Relaxed structures: WTeMoO9

In WTeMoO9, every Mo atom was replaced by S or Cr. Each began in the structure of WTeMoO9, and the atoms and the lattice relaxed within its symmetry.

WTeMoO9 (P3m1), unstable to distortion according to a learned potential, relaxed in PBE (VASP):
{"group": "P3m1", "cell": {"a": 5.402, "c": 6.612}, "sites": [["Mo", "1a", 0, 0, 0.0011], ["O", "3d", 0.1663, 0.3325, 0.8338], ["O", "3d", 0.333, 0.1665, 0.1651], ["O", "3d", 0.5003, 0.0006, 0.5006], ["Te", "1c", "2/3", "1/3", 0.3332], ["W", "1b", "1/3", "2/3", 0.667]]}

WTeCrO9 (P3m1), held on the lattice of WTeMoO9, relaxed in PBE (VASP) (doubtful):
{"group": "P3m1", "cell": {"a": 5.401, "c": 6.612}, "sites": [["Cr", "1a", 0, 0, 0.0287], ["O", "3d", 0.0125, 0.5063, 0.486], ["O", "3d", 0.1638, 0.3275, 0.8349], ["O", "3d", 0.3246, 0.1623, 0.1526], ["Te", "1c", "2/3", "1/3", 0.3516], ["W", "1b", "1/3", "2/3", 0.6992]]}
